CoPd2Ni2 (I4mm)

The starting structure is that of Ni (Fm-3m), with 2/5 of the Ni replaced by Pd and 1/5 of the Ni replaced by Co in one ordered arrangement.

We optimised the atoms and lattice with plane-wave PBEsol in Quantum ESPRESSO, keeping the symmetry. For comparison we relaxed it with the machine-learned potential PET-OMat-S.

Computing times, on virtual CPUs of a shared server
Method | k-points | One run
PBEsol (Quantum ESPRESSO) | 14×14×14 | 3.5 min on 16 CPUs
PET-OMat-S | n/a | under 1 s on 1 CPU
One run is the wall time to compute the 5-atom cell from scratch, at fixed geometry with those k-points, plus any analysis of its bands, orbitals and charges, which differs between methods.

The density of states is a broadened average over interpolated bands, and can be 20% or more from the value at the Fermi level itself. Bulk CoPd2Ni2 was computed with parallel spins. At its relaxed geometry under PBEsol, the lower of two antiparallel starts ends within 15 meV per magnetic atom, so the true order is left open.

The crystal is tetragonal (I4mm). Its primitive cell in POSCAR format:
CoPd2Ni2
1.0
0 -2.622 0
-2.622 0 0
1.311 -1.311 -8.8814
Co Ni Pd
1 2 2
Direct
0.6065 0.3935 0.787
0.3999 0.6001 0.2002
0.193 0.807 0.6141
0.0031 0.997 0.9939
0.7976 0.2024 0.4049

Formation energy (eV/atom): PBEsol gives 0.040, PET-OMat-S gives 0.030
Spin moment per atom (μB): PBEsol gives 0.75
Volume per atom (Å³): PBEsol gives 12.21, PET-OMat-S gives 12.73
Bulk modulus (GPa): PET-OMat-S gives 176
Density of states at E_F (states/eV per atom): PBEsol gives 1.34

It has no band gap in PBEsol, and the states at the Fermi level are mainly Ni d, Pd d and Co d.

At 0 K, PET-OMat-S finds no imaginary vibration in a supercell of 80 atoms. In PBEsol it is unstable against its elements.